Relaxed structures: OsB2

In OsB2, every Os atom was replaced by Ru or Re. Each began in the structure of OsB2, and the atoms and the lattice relaxed within its symmetry.

OsB2 (Pmmn), relaxed in RPBE (SIESTA):
{"group": "Pmmn", "origin": 2, "cell": {"a": 2.899, "b": 4.717, "c": 4.097}, "sites": [["B", "4e", 0.25, 0.055, 0.6387], ["Os", "2a", 0.25, 0.25, 0.1557]]}

ReB2 (Pmmn), relaxed in r2SCAN (VASP):
{"group": "Pmmn", "origin": 2, "cell": {"a": 2.899, "b": 4.617, "c": 4.114}, "sites": [["B", "4e", 0.25, 0.0546, 0.623], ["Re", "2a", 0.25, 0.25, 0.1316]]}

ReB2 (Pmmn), relaxed in RPBE (SIESTA):
{"group": "Pmmn", "origin": 2, "cell": {"a": 2.915, "b": 4.642, "c": 4.129}, "sites": [["B", "4e", 0.25, 0.0541, 0.6236], ["Re", "2a", 0.25, 0.25, 0.1321]]}
